Relaxed structures: PdPS

Films of PdPS with (001) faces were cut to different thicknesses. Each has the bulk's composition, and bare surfaces. The in-plane lattice was held at the bulk's, and all atoms relaxed.

The (001) surface of PdPS (P213), 5.8 Å film, relaxed in PBEsol:
12
Lattice="5.7874 0 0 0 5.7874 0 0 0 17.1394" pbc="T T F"
S 3.578 3.508 6.498
P 5.13 0.72 6.576
Pd 0.053 2.827 7.117
Pd 3.032 0.011 7.231
S 0.687 5.137 7.387
P 2.311 2.264 7.631
P 3.477 5.158 9.509
S 5.101 2.244 9.752
Pd 2.756 2.905 9.908
Pd 5.734 5.721 10.022
S 2.21 0.615 10.642
P 0.657 3.614 10.564

The (001) surface of PdPS (P213), 8.7 Å film, relaxed in PBEsol:
18
Lattice="5.7874 0 0 0 5.7874 0 0 0 20.0332" pbc="T T F"
P 5.119 0.928 6.511
S 3.572 3.743 6.521
Pd 5.782 3.051 7.202
Pd 2.997 0.228 7.263
P 2.291 2.454 7.613
S 0.613 5.376 7.598
S 5.15 2.298 9.441
P 3.496 5.164 9.422
Pd 2.838 2.932 9.966
Pd 5.732 5.749 10.067
S 2.256 0.596 10.592
P 0.602 3.517 10.611
P 5.185 0.439 12.421
S 3.506 3.305 12.435
Pd 0.103 2.666 12.77
Pd 2.888 5.63 12.832
P 2.225 1.965 13.523
S 0.679 4.938 13.512

The (001) surface of PdPS (P213), 11.6 Å film, relaxed in PBEsol:
24
Lattice="5.7874 0 0 0 5.7874 0 0 0 22.927" pbc="T T F"
P 5.121 0.81 6.512
S 3.554 3.603 6.489
Pd 2.987 0.127 7.231
Pd 0.002 2.942 7.164
P 2.293 2.348 7.616
S 0.608 5.257 7.562
S 5.141 2.163 9.447
P 3.523 5.07 9.397
Pd 2.842 2.842 9.975
Pd 5.729 5.644 10.097
S 2.277 0.505 10.634
P 0.603 3.415 10.613
P 5.184 0.521 12.314
S 3.51 3.399 12.293
Pd 0.059 2.75 12.83
Pd 2.945 5.735 12.952
P 2.265 2.176 13.53
S 0.647 5.057 13.48
P 3.495 5.241 15.311
S 5.179 2.363 15.365
Pd 2.801 3.021 15.696
Pd 5.786 0.049 15.763
S 2.233 0.709 16.438
P 0.666 3.703 16.415

The (001) surface of PdPS (P213), 14.5 Å film, relaxed in PBEsol:
30
Lattice="5.7874 0 0 0 5.7874 0 0 0 25.8209" pbc="T T F"
P 5.134 0.83 6.515
S 3.561 3.622 6.482
Pd 2.997 0.143 7.222
Pd 0.011 2.958 7.168
P 2.298 2.367 7.608
S 0.624 5.275 7.551
P 3.529 5.1 9.393
S 5.132 2.207 9.456
Pd 2.833 2.877 9.985
Pd 5.737 5.675 10.108
S 2.29 0.541 10.624
P 0.595 3.454 10.626
P 5.158 0.616 12.298
S 3.49 3.497 12.288
Pd 0.042 2.846 12.863
Pd 2.936 0.048 12.958
P 2.264 2.277 13.523
S 0.596 5.184 13.533
S 5.184 2.352 15.197
P 3.488 5.227 15.195
Pd 2.844 3.006 15.713
Pd 5.727 0.017 15.836
S 2.239 0.686 16.365
P 0.635 3.581 16.428
P 5.192 0.526 18.213
S 3.518 3.406 18.269
Pd 0.103 2.751 18.599
Pd 2.905 5.723 18.652
P 2.24 2.064 19.306
S 0.667 5.06 19.339
